Relaxed structures: Cu2GeSe2Te

In Cu2GeSe2Te, every Cu atom was replaced by Li, Ag or Au. Each began in the structure of Cu2GeSe2Te, and the atoms and the lattice relaxed within its symmetry.

Cu2GeSe2Te (Imm2), relaxed in GAM (VASP):
{"group": "Imm2", "cell": {"a": 4.209, "b": 12.309, "c": 5.953}, "sites": [["Cu", "4d", 0, 0.3248, 0.0001], ["Ge", "2a", 0, 0, 0.9406], ["Se", "4d", 0, 0.1677, 0.7303], ["Te", "2b", 0, 0.5, 0.7311]]}

Cu2GeSe2Te (Imm2), relaxed in LDA (VASP):
{"group": "Imm2", "cell": {"a": 4.01, "b": 11.778, "c": 5.635}, "sites": [["Cu", "4d", 0, 0.3237, 0.9986], ["Ge", "2a", 0, 0, 0.0608], ["Se", "4d", 0, 0.1747, 0.2781], ["Te", "2b", 0, 0.5, 0.2533]]}

Cu2GeSe2Te (Imm2), relaxed in r2SCAN+SOC (our DFT code):
{"group": "Imm2", "cell": {"a": 4.071, "b": 11.938, "c": 5.73}, "sites": [["Cu", "4d", 0, 0.324, 0.9991], ["Ge", "2a", 0, 0, 0.0605], ["Se", "4d", 0, 0.1718, 0.2748], ["Te", "2b", 0, 0.5, 0.2593]]}

Cu2GeSe2Te (Imm2), relaxed in HSE06 (our DFT code):
{"group": "Imm2", "cell": {"a": 4.08, "b": 11.961, "c": 5.784}, "sites": [["Cu", "4d", 0, 0.3243, 0.9985], ["Ge", "2a", 0, 0, 0.0608], ["Se", "4d", 0, 0.1691, 0.2711], ["Te", "2b", 0, 0.5, 0.2675]]}

Li2GeSe2Te (Imm2), relaxed in PBEsol (our DFT code):
{"group": "Imm2", "cell": {"a": 4.109, "b": 12.17, "c": 6.044}, "sites": [["Ge", "2a", 0, 0, 0.9356], ["Li", "4d", 0, 0.3188, 0.0065], ["Se", "4d", 0, 0.1629, 0.7343], ["Te", "2b", 0, 0.5, 0.7151]]}

Li2GeSe2Te (Imm2), relaxed in GAM (VASP):
{"group": "Imm2", "cell": {"a": 4.225, "b": 12.53, "c": 6.305}, "sites": [["Ge", "2a", 0, 0, 0.9321], ["Li", "4d", 0, 0.3183, 0.0099], ["Se", "4d", 0, 0.1605, 0.7388], ["Te", "2b", 0, 0.5, 0.7027]]}

Li2GeSe2Te (Imm2), relaxed in HSE06 (our DFT code):
{"group": "Imm2", "cell": {"a": 4.116, "b": 12.281, "c": 6.123}, "sites": [["Ge", "2a", 0, 0, 0.0654], ["Li", "4d", 0, 0.3192, 0.9932], ["Se", "4d", 0, 0.1614, 0.2623], ["Te", "2b", 0, 0.5, 0.2913]]}

Ag2GeSe2Te (Imm2), relaxed in PBEsol (our DFT code):
{"group": "Imm2", "cell": {"a": 4.246, "b": 12.336, "c": 6.125}, "sites": [["Ag", "4d", 0, 0.3303, 0.999], ["Ge", "2a", 0, 0, 0.0604], ["Se", "4d", 0, 0.1638, 0.2599], ["Te", "2b", 0, 0.5, 0.2894]]}

Ag2GeSe2Te (Imm2), relaxed in GAM (VASP):
{"group": "Imm2", "cell": {"a": 4.367, "b": 12.926, "c": 6.537}, "sites": [["Ag", "4d", 0, 0.3302, 0.0033], ["Ge", "2a", 0, 0, 0.061], ["Se", "4d", 0, 0.1564, 0.2492], ["Te", "2b", 0, 0.5, 0.3016]]}

Ag2GeSe2Te (Imm2), relaxed in HSE06 (our DFT code):
{"group": "Imm2", "cell": {"a": 4.223, "b": 12.518, "c": 6.332}, "sites": [["Ag", "4d", 0, 0.3308, 0.9974], ["Ge", "2a", 0, 0, 0.9388], ["Se", "4d", 0, 0.1596, 0.7484], ["Te", "2b", 0, 0.5, 0.702]]}

Au2GeSe2Te (Imm2), unstable to distortion according to a learned potential, relaxed in PBEsol (our DFT code):
{"group": "Imm2", "cell": {"a": 4.319, "b": 12.271, "c": 5.972}, "sites": [["Au", "4d", 0, 0.3358, 0.9886], ["Ge", "2a", 0, 0, 0.0635], ["Se", "4d", 0, 0.1694, 0.2681], ["Te", "2b", 0, 0.5, 0.2906]]}

Au2GeSe2Te (Imm2), unstable to distortion according to a learned potential, relaxed in GAM (VASP):
{"group": "Imm2", "cell": {"a": 4.445, "b": 12.917, "c": 6.274}, "sites": [["Au", "4d", 0, 0.3493, 0.985], ["Ge", "2a", 0, 0, 0.0689], ["Se", "4d", 0, 0.1616, 0.2629], ["Te", "2b", 0, 0.5, 0.3029]]}

Au2GeSe2Te (Imm2), unstable to distortion according to a learned potential, relaxed in LDA (VASP):
{"group": "Imm2", "cell": {"a": 4.287, "b": 12.207, "c": 5.926}, "sites": [["Au", "4d", 0, 0.3341, 0.0096], ["Ge", "2a", 0, 0, 0.938], ["Se", "4d", 0, 0.1698, 0.7313], ["Te", "2b", 0, 0.5, 0.7126]]}

Au2GeSe2Te (Imm2), unstable to distortion according to a learned potential, relaxed in r2SCAN+SOC (our DFT code):
{"group": "Imm2", "cell": {"a": 4.349, "b": 12.322, "c": 6.016}, "sites": [["Au", "4d", 0, 0.3398, 0.9847], ["Ge", "2a", 0, 0, 0.0663], ["Se", "4d", 0, 0.1681, 0.2681], ["Te", "2b", 0, 0.5, 0.2958]]}

Au2GeSe2Te (Imm2), unstable to distortion according to a learned potential, relaxed in HSE06 (our DFT code):
{"group": "Imm2", "cell": {"a": 4.293, "b": 12.369, "c": 6.105}, "sites": [["Au", "4d", 0, 0.3383, 0.9919], ["Ge", "2a", 0, 0, 0.0657], ["Se", "4d", 0, 0.1655, 0.2611], ["Te", "2b", 0, 0.5, 0.296]]}
